Relaxed structures: K4BeP2

In K4BeP2, one P atom in 14 was replaced by Ge, As or Sb. All runs used one cell of 49 atoms, in which the atoms and the lattice relaxed.

K4BeP2 (R-3m), relaxed in r2SCAN (our DFT code):
{"group": "R-3m", "cell": {"a": 5.568, "c": 25.169}, "sites": [["Be", "3a", 0, 0, 0], ["K", "6c", 0, 0, 0.2085], ["K", "6c", 0, 0, 0.3766], ["P", "6c", 0, 0, 0.0789]]}

K4BeP2 (R-3m), relaxed in r2SCAN50 (our DFT code):
{"group": "R-3m", "cell": {"a": 5.552, "c": 25.062}, "sites": [["Be", "3a", 0, 0, 0], ["K", "6c", 0, 0, 0.2084], ["K", "6c", 0, 0, 0.3768], ["P", "6c", 0, 0, 0.0788]]}

Ge substituting for P in K4BeP2 (R-3m), 1 in 14, spin-polarized, relaxed in r2SCAN (our DFT code):
{"group": "R3", "cell": {"a": 14.778, "c": 25.308}, "sites": [["Be", "3a", 0, 0, 0.0068], ["Be", "9b", 0.047, 0.8092, 0.6653], ["Be", "9b", 0.143, 0.4292, 0.0004], ["Ge", "3a", 0, 0, 0.9215], ["K", "3a", 0, 0, 0.2121], ["K", "3a", 0, 0, 0.3773], ["K", "3a", 0, 0, 0.6217], ["K", "3a", 0, 0, 0.7878], ["K", "9b", 0.047, 0.8095, 0.4576], ["K", "9b", 0.0477, 0.809, 0.2906], ["K", "9b", 0.0482, 0.8109, 0.0428], ["K", "9b", 0.0488, 0.805, 0.8732], ["K", "9b", 0.1388, 0.4225, 0.624], ["K", "9b", 0.1425, 0.4292, 0.7924], ["K", "9b", 0.1428, 0.4286, 0.208], ["K", "9b", 0.1432, 0.4284, 0.3772], ["P", "3a", 0, 0, 0.0848], ["P", "9b", 0.0459, 0.8095, 0.5867], ["P", "9b", 0.0486, 0.8086, 0.7438], ["P", "9b", 0.1426, 0.4287, 0.0789], ["P", "9b", 0.1429, 0.4293, 0.9219]]}

Ge substituting for P in K4BeP2 (R-3m), 1 in 14, spin-polarized, relaxed in PBEsol (our DFT code):
{"group": "R3", "cell": {"a": 14.619, "c": 25.133}, "sites": [["Be", "3a", 0, 0, 0.9932], ["Be", "9b", 0.0472, 0.2375, 0.6663], ["Be", "9b", 0.1426, 0.7136, 0.0014], ["Ge", "3a", 0, 0, 0.079], ["K", "3a", 0, 0, 0.2122], ["K", "3a", 0, 0, 0.3786], ["K", "3a", 0, 0, 0.6222], ["K", "3a", 0, 0, 0.7878], ["K", "9b", 0.0467, 0.2374, 0.8745], ["K", "9b", 0.0475, 0.238, 0.4585], ["K", "9b", 0.0481, 0.2383, 0.2888], ["K", "9b", 0.0495, 0.244, 0.0432], ["K", "9b", 0.1384, 0.7154, 0.7933], ["K", "9b", 0.1423, 0.7143, 0.3765], ["K", "9b", 0.1427, 0.7136, 0.2093], ["K", "9b", 0.1443, 0.7148, 0.6236], ["P", "3a", 0, 0, 0.9145], ["P", "9b", 0.0468, 0.2372, 0.7454], ["P", "9b", 0.0473, 0.238, 0.5871], ["P", "9b", 0.1419, 0.7152, 0.9222], ["P", "9b", 0.143, 0.7125, 0.0806]]}

Ge substituting for P in K4BeP2 (R-3m), 1 in 14, spin-polarized, relaxed in r2SCAN+D3(BJ)-ATM (our DFT code):
{"group": "R3", "cell": {"a": 14.656, "c": 25.152}, "sites": [["Be", "3a", 0, 0, 0.0066], ["Be", "9b", 0.047, 0.8092, 0.6653], ["Be", "9b", 0.143, 0.4292, 0.0004], ["Ge", "3a", 0, 0, 0.9211], ["K", "3a", 0, 0, 0.2121], ["K", "3a", 0, 0, 0.377], ["K", "3a", 0, 0, 0.6221], ["K", "3a", 0, 0, 0.7876], ["K", "9b", 0.047, 0.8094, 0.4575], ["K", "9b", 0.0476, 0.809, 0.2911], ["K", "9b", 0.0483, 0.8109, 0.0425], ["K", "9b", 0.0489, 0.805, 0.8733], ["K", "9b", 0.139, 0.4227, 0.6245], ["K", "9b", 0.1424, 0.429, 0.7923], ["K", "9b", 0.1427, 0.4286, 0.2081], ["K", "9b", 0.1432, 0.4284, 0.3767], ["P", "3a", 0, 0, 0.0849], ["P", "9b", 0.0458, 0.8095, 0.5865], ["P", "9b", 0.0486, 0.8086, 0.7441], ["P", "9b", 0.1426, 0.4287, 0.0791], ["P", "9b", 0.1428, 0.4293, 0.9216]]}

Ge substituting for P in K4BeP2 (R-3m), 1 in 14, spin-polarized, relaxed in HSE06 (VASP):
{"group": "R3", "cell": {"a": 14.807, "c": 25.298}, "sites": [["Be", "3a", 0, 0, 0.0075], ["Be", "9b", 0.0469, 0.8092, 0.6652], ["Be", "9b", 0.1431, 0.4292, 0.0003], ["Ge", "3a", 0, 0, 0.9216], ["K", "3a", 0, 0, 0.2123], ["K", "3a", 0, 0, 0.3778], ["K", "3a", 0, 0, 0.6211], ["K", "3a", 0, 0, 0.7875], ["K", "9b", 0.0469, 0.8097, 0.4574], ["K", "9b", 0.0479, 0.8092, 0.29], ["K", "9b", 0.0482, 0.8108, 0.0433], ["K", "9b", 0.0489, 0.8045, 0.8731], ["K", "9b", 0.1383, 0.4218, 0.6236], ["K", "9b", 0.1427, 0.4296, 0.7922], ["K", "9b", 0.1431, 0.4287, 0.208], ["K", "9b", 0.1432, 0.4283, 0.378], ["P", "3a", 0, 0, 0.0851], ["P", "9b", 0.0459, 0.8095, 0.5867], ["P", "9b", 0.0487, 0.8087, 0.7437], ["P", "9b", 0.1426, 0.4287, 0.0788], ["P", "9b", 0.1429, 0.4292, 0.9219]]}

As substituting for P in K4BeP2 (R-3m), 1 in 14, relaxed in r2SCAN (our DFT code):
{"group": "R3", "cell": {"a": 14.756, "c": 25.207}, "sites": [["As", "3a", 0, 0, 0.9206], ["Be", "3a", 0, 0, 0.0029], ["Be", "9b", 0.0473, 0.8095, 0.6662], ["Be", "9b", 0.143, 0.4289, 0.0001], ["K", "3a", 0, 0, 0.2099], ["K", "3a", 0, 0, 0.3772], ["K", "3a", 0, 0, 0.6225], ["K", "3a", 0, 0, 0.7898], ["K", "9b", 0.0475, 0.8096, 0.4579], ["K", "9b", 0.0477, 0.8095, 0.29], ["K", "9b", 0.0477, 0.81, 0.0435], ["K", "9b", 0.0482, 0.8074, 0.8746], ["K", "9b", 0.1409, 0.4258, 0.6232], ["K", "9b", 0.1428, 0.4289, 0.7917], ["K", "9b", 0.1429, 0.4284, 0.3771], ["K", "9b", 0.1431, 0.4286, 0.2084], ["P", "3a", 0, 0, 0.0813], ["P", "9b", 0.0468, 0.8096, 0.5874], ["P", "9b", 0.0479, 0.8093, 0.745], ["P", "9b", 0.1428, 0.4285, 0.0789], ["P", "9b", 0.1429, 0.4291, 0.9213]]}

As substituting for P in K4BeP2 (R-3m), 1 in 14, relaxed in PBEsol (our DFT code):
{"group": "R3", "cell": {"a": 14.599, "c": 25.04}, "sites": [["As", "3a", 0, 0, 0.08], ["Be", "3a", 0, 0, 0.997], ["Be", "9b", 0.0475, 0.2378, 0.6666], ["Be", "9b", 0.1428, 0.7139, 0.0005], ["K", "3a", 0, 0, 0.2104], ["K", "3a", 0, 0, 0.378], ["K", "3a", 0, 0, 0.6224], ["K", "3a", 0, 0, 0.79], ["K", "9b", 0.0472, 0.2377, 0.875], ["K", "9b", 0.0478, 0.238, 0.4582], ["K", "9b", 0.0478, 0.2383, 0.2891], ["K", "9b", 0.0484, 0.2409, 0.0439], ["K", "9b", 0.1406, 0.7149, 0.792], ["K", "9b", 0.1428, 0.7144, 0.3772], ["K", "9b", 0.143, 0.7142, 0.2089], ["K", "9b", 0.1433, 0.7143, 0.6227], ["P", "3a", 0, 0, 0.918], ["P", "9b", 0.0472, 0.2376, 0.746], ["P", "9b", 0.0477, 0.2381, 0.5871], ["P", "9b", 0.1426, 0.7146, 0.921], ["P", "9b", 0.1429, 0.7135, 0.0799]]}

As substituting for P in K4BeP2 (R-3m), 1 in 14, relaxed in r2SCAN+D3(BJ)-ATM (our DFT code):
{"group": "R3", "cell": {"a": 14.636, "c": 25.054}, "sites": [["As", "3a", 0, 0, 0.0797], ["Be", "3a", 0, 0, 0.9971], ["Be", "9b", 0.0475, 0.2378, 0.6665], ["Be", "9b", 0.1428, 0.7139, 0.0005], ["K", "3a", 0, 0, 0.2102], ["K", "3a", 0, 0, 0.3773], ["K", "3a", 0, 0, 0.6231], ["K", "3a", 0, 0, 0.7901], ["K", "9b", 0.0472, 0.2377, 0.8749], ["K", "9b", 0.0477, 0.2381, 0.4583], ["K", "9b", 0.0478, 0.2383, 0.2898], ["K", "9b", 0.0485, 0.2409, 0.0431], ["K", "9b", 0.1406, 0.715, 0.7921], ["K", "9b", 0.1428, 0.7143, 0.3764], ["K", "9b", 0.1429, 0.7141, 0.2088], ["K", "9b", 0.1434, 0.7144, 0.6236], ["P", "3a", 0, 0, 0.9185], ["P", "9b", 0.0472, 0.2376, 0.7456], ["P", "9b", 0.0476, 0.2381, 0.5875], ["P", "9b", 0.1426, 0.7147, 0.9214], ["P", "9b", 0.1428, 0.7135, 0.0795]]}

As substituting for P in K4BeP2 (R-3m), 1 in 14, relaxed in HSE06 (our DFT code):
{"group": "R3", "cell": {"a": 14.782, "c": 25.229}, "sites": [["As", "3a", 0, 0, 0.9208], ["Be", "3a", 0, 0, 0.0031], ["Be", "9b", 0.0473, 0.8095, 0.6662], ["Be", "9b", 0.143, 0.4289, 0.0001], ["K", "3a", 0, 0, 0.2099], ["K", "3a", 0, 0, 0.3773], ["K", "3a", 0, 0, 0.6223], ["K", "3a", 0, 0, 0.7898], ["K", "9b", 0.0475, 0.8096, 0.4579], ["K", "9b", 0.0477, 0.8095, 0.2898], ["K", "9b", 0.0477, 0.81, 0.0436], ["K", "9b", 0.0483, 0.8073, 0.8746], ["K", "9b", 0.1408, 0.4257, 0.6231], ["K", "9b", 0.1428, 0.4289, 0.7918], ["K", "9b", 0.1429, 0.4284, 0.3772], ["K", "9b", 0.1431, 0.4286, 0.2083], ["P", "3a", 0, 0, 0.0813], ["P", "9b", 0.0468, 0.8096, 0.5875], ["P", "9b", 0.048, 0.8093, 0.7449], ["P", "9b", 0.1428, 0.4285, 0.0788], ["P", "9b", 0.1429, 0.4291, 0.9214]]}

As substituting for P in K4BeP2 (R-3m), 1 in 14, relaxed in r2SCAN50 (our DFT code):
{"group": "R3", "cell": {"a": 14.711, "c": 25.11}, "sites": [["As", "3a", 0, 0, 0.0791], ["Be", "3a", 0, 0, 0.997], ["Be", "9b", 0.0475, 0.2378, 0.6665], ["Be", "9b", 0.1428, 0.7139, 0.0005], ["K", "3a", 0, 0, 0.21], ["K", "3a", 0, 0, 0.3775], ["K", "3a", 0, 0, 0.6229], ["K", "3a", 0, 0, 0.7903], ["K", "9b", 0.0472, 0.2377, 0.8747], ["K", "9b", 0.0477, 0.238, 0.4585], ["K", "9b", 0.0478, 0.2383, 0.2896], ["K", "9b", 0.0485, 0.241, 0.0434], ["K", "9b", 0.1407, 0.7149, 0.7922], ["K", "9b", 0.1428, 0.7143, 0.3766], ["K", "9b", 0.1429, 0.7141, 0.2086], ["K", "9b", 0.1434, 0.7144, 0.6234], ["P", "3a", 0, 0, 0.9189], ["P", "9b", 0.0472, 0.2376, 0.7452], ["P", "9b", 0.0476, 0.2381, 0.5879], ["P", "9b", 0.1426, 0.7147, 0.9218], ["P", "9b", 0.1429, 0.7135, 0.0791]]}

Sb substituting for P in K4BeP2 (R-3m), 1 in 14, relaxed in r2SCAN (our DFT code):
{"group": "R3", "cell": {"a": 14.813, "c": 25.342}, "sites": [["Be", "3a", 0, 0, 0.9895], ["Be", "9b", 0.0472, 0.237, 0.6662], ["Be", "9b", 0.1426, 0.713, 0.0017], ["K", "3a", 0, 0, 0.2149], ["K", "3a", 0, 0, 0.3793], ["K", "3a", 0, 0, 0.6222], ["K", "3a", 0, 0, 0.7865], ["K", "9b", 0.0459, 0.2368, 0.8741], ["K", "9b", 0.0481, 0.2378, 0.4588], ["K", "9b", 0.0485, 0.2388, 0.2891], ["K", "9b", 0.0507, 0.2484, 0.043], ["K", "9b", 0.1351, 0.7165, 0.7938], ["K", "9b", 0.1426, 0.7145, 0.3763], ["K", "9b", 0.1433, 0.7138, 0.2094], ["K", "9b", 0.1443, 0.7147, 0.6237], ["P", "3a", 0, 0, 0.9126], ["P", "9b", 0.0461, 0.2364, 0.7446], ["P", "9b", 0.0477, 0.2382, 0.5878], ["P", "9b", 0.142, 0.7155, 0.9233], ["P", "9b", 0.1429, 0.7115, 0.0802], ["Sb", "3a", 0, 0, 0.0795]]}

Sb substituting for P in K4BeP2 (R-3m), 1 in 14, relaxed in PBEsol (our DFT code):
{"group": "R3", "cell": {"a": 14.653, "c": 25.168}, "sites": [["Be", "3a", 0, 0, 0.9895], ["Be", "9b", 0.0472, 0.2371, 0.6662], ["Be", "9b", 0.1426, 0.713, 0.0017], ["K", "3a", 0, 0, 0.2148], ["K", "3a", 0, 0, 0.3796], ["K", "3a", 0, 0, 0.6219], ["K", "3a", 0, 0, 0.7866], ["K", "9b", 0.0458, 0.2366, 0.8742], ["K", "9b", 0.0482, 0.2378, 0.4588], ["K", "9b", 0.0485, 0.2389, 0.2887], ["K", "9b", 0.0505, 0.2482, 0.0435], ["K", "9b", 0.1352, 0.7165, 0.7937], ["K", "9b", 0.1427, 0.7146, 0.3766], ["K", "9b", 0.1434, 0.7139, 0.2094], ["K", "9b", 0.1441, 0.7146, 0.6233], ["P", "3a", 0, 0, 0.912], ["P", "9b", 0.0462, 0.2365, 0.7452], ["P", "9b", 0.0477, 0.2382, 0.5871], ["P", "9b", 0.142, 0.7155, 0.9226], ["P", "9b", 0.143, 0.7116, 0.0808], ["Sb", "3a", 0, 0, 0.0799]]}

Sb substituting for P in K4BeP2 (R-3m), 1 in 14, relaxed in HSE06 (our DFT code):
{"group": "R3", "cell": {"a": 14.839, "c": 25.364}, "sites": [["Be", "3a", 0, 0, 0.0108], ["Be", "9b", 0.0463, 0.8092, 0.6649], ["Be", "9b", 0.1434, 0.4296, 0.0004], ["K", "3a", 0, 0, 0.2134], ["K", "3a", 0, 0, 0.3779], ["K", "3a", 0, 0, 0.6206], ["K", "3a", 0, 0, 0.7852], ["K", "9b", 0.0471, 0.81, 0.4573], ["K", "9b", 0.0479, 0.8093, 0.2903], ["K", "9b", 0.048, 0.811, 0.043], ["K", "9b", 0.0498, 0.8019, 0.8729], ["K", "9b", 0.1355, 0.4182, 0.6235], ["K", "9b", 0.1426, 0.43, 0.7926], ["K", "9b", 0.143, 0.4278, 0.3778], ["K", "9b", 0.1437, 0.4288, 0.2078], ["P", "3a", 0, 0, 0.0876], ["P", "9b", 0.0448, 0.8096, 0.5866], ["P", "9b", 0.0489, 0.8087, 0.7432], ["P", "9b", 0.1428, 0.4285, 0.0788], ["P", "9b", 0.143, 0.4302, 0.9222], ["Sb", "3a", 0, 0, 0.9208]]}

Sb substituting for P in K4BeP2 (R-3m), 1 in 14, relaxed in r2SCAN50 (our DFT code):
{"group": "R3", "cell": {"a": 14.771, "c": 25.244}, "sites": [["Be", "3a", 0, 0, 0.9894], ["Be", "9b", 0.0471, 0.2371, 0.6662], ["Be", "9b", 0.1425, 0.713, 0.0018], ["K", "3a", 0, 0, 0.2146], ["K", "3a", 0, 0, 0.3795], ["K", "3a", 0, 0, 0.6221], ["K", "3a", 0, 0, 0.7867], ["K", "9b", 0.0459, 0.2367, 0.8739], ["K", "9b", 0.048, 0.2379, 0.459], ["K", "9b", 0.0485, 0.2388, 0.2889], ["K", "9b", 0.0508, 0.2487, 0.043], ["K", "9b", 0.1352, 0.7166, 0.7939], ["K", "9b", 0.1426, 0.7145, 0.3763], ["K", "9b", 0.1431, 0.7137, 0.2092], ["K", "9b", 0.1444, 0.7148, 0.6238], ["P", "3a", 0, 0, 0.9127], ["P", "9b", 0.0461, 0.2364, 0.7444], ["P", "9b", 0.0476, 0.2382, 0.5879], ["P", "9b", 0.142, 0.7156, 0.9235], ["P", "9b", 0.1428, 0.7113, 0.0801], ["Sb", "3a", 0, 0, 0.0791]]}
